Relaxed structures: CdSiS3

In a sheet of CdSiS3, every Cd atom was replaced by Mn, Zn or Hg. Each began in the structure of CdSiS3, and the atoms and the in-plane lattice relaxed within its symmetry.

A sheet of CdSiS3, relaxed in rev-vdW-DF2 (VASP):
5
Lattice="3.4903 0 0 -1.7452 3.0227 0 0 0 19.2199" pbc="T T F"
S 0 2.015 6.482
Cd 1.745 1.008 7.947
S 0 0 10.14
Si 0 2.015 11.511
S 1.745 1.008 12.753

A sheet of MnSiS3, spin-polarized, relaxed in rev-vdW-DF2 (VASP):
5
Lattice="3.3369 0 0 -1.6684 2.8898 0 0 0 19.1509" pbc="T T F"
S 0 1.927 6.947
Mn 1.668 0.963 8.182
S 0 0 9.673
Si 0 1.927 11.299
S 1.668 0.963 12.55

A sheet of ZnSiS3, unstable to distortion according to a learned potential, relaxed in rev-vdW-DF2 (VASP):
5
Lattice="3.478 0 0 -1.739 3.012 0 0 0 19.0733" pbc="T T F"
S 0 2.008 6.697
Zn 1.739 1.004 7.604
S 0 0 10.08
Si 0 2.008 11.401
S 1.739 1.004 12.665

A sheet of HgSiS3, relaxed in rev-vdW-DF2 (VASP):
5
Lattice="3.4927 0 0 -1.7463 3.0247 0 0 0 19.3147" pbc="T T F"
S 0 2.016 6.453
Hg 1.746 1.008 7.998
S 0 0 10.222
Si 0 2.016 11.579
S 1.746 1.008 12.829

A sheet of ZnSiS3, held on the lattice of CdSiS3, relaxed in rev-vdW-DF2 (VASP):
5
Lattice="3.4903 0 0 -1.7451 3.0227 0 0 0 19.2199" pbc="T T F"
S 0 2.015 6.778
Zn 1.745 1.008 7.662
S 0 0 10.166
Si 0 2.015 11.483
S 1.745 1.008 12.744
